Crystal record: Pb3Cd2Se2Te3 (R3m)

This crystal was derived from Pb3Hg2Se2Te3 (R3m; itself made from PbTe by substitution) by replacing Hg by Cd.

Method
The geometry is from r2SCAN (VASP, 450 eV cutoff) under symmetry constraints. Single-point runs followed with the hybrid HSE06 (VASP). Values from PBEsol (VASP) and the machine-learned potential PET-OMat-S follow a separate relaxation.

Computing times, on virtual CPUs of a shared AMD EPYC server
Method | k-points | One run
r2SCAN (VASP) | 6×6×6 | 3.1 min on 12 CPUs
PBEsol (VASP) | 6×6×6 | 2.5 min on 2 CPUs
rSCAN (VASP) | 6×6×6 | 20 min on 1 CPU
TASK (VASP) | 6×6×6 | 4.9 min on 2 CPUs
HSE06 (VASP) | 4×4×4 | 24 min on 16 CPUs
PET-OMat-S | n/a | under 1 s on 1 CPU
One run is the wall time to compute the 10-atom cell from scratch, at fixed geometry with those k-points, plus any analysis of its bands, orbitals and charges, which differs between methods.

Spin-orbit coupling is left out of the properties listed below, though the crystal holds Pb and Te.

Properties
Property | Method and value
Band gap (eV) | r2SCAN gives 0.50, HSE06 gives 0.71, PBEsol gives 0.13
Formation energy (eV/atom) | r2SCAN gives −0.529, PBEsol gives −0.388, PET-OMat-S gives −0.419
Volume per atom (Å³) | r2SCAN gives 29.88, PBEsol gives 28.73, PET-OMat-S gives 30.49
Bulk modulus (GPa) | PET-OMat-S gives 44
Harmonic-mean electron mass (m_e) | r2SCAN gives 0.171
Harmonic-mean hole mass (m_e) | r2SCAN gives 0.65

In r2SCAN the gap is indirect; the valence edge is mainly Te p and Se p; the conduction edge is mainly Pb p and Cd s. TASK in the program VASP disagrees on the band gap, giving 0.97 eV.

Stability
At 0 K, PET-OMat-S finds no imaginary vibration in a supercell of 40 atoms.

Structure
The crystal is trigonal, R3m (No. 160, hexagonal axes), with a = 4.395 Å, c = 53.576 Å. Its sites are Se 3a (0, 0, 0.0009), 3a (0, 0, 0.7968); Te 3a (0, 0, 0.4045), 3a (0, 0, 0.2009), 3a (0, 0, 0.5972); Cd 3a (0, 0, 0.1024), 3a (0, 0, 0.8991); Pb 3a (0, 0, 0.7001), 3a (0, 0, 0.4966), 3a (0, 0, 0.3016).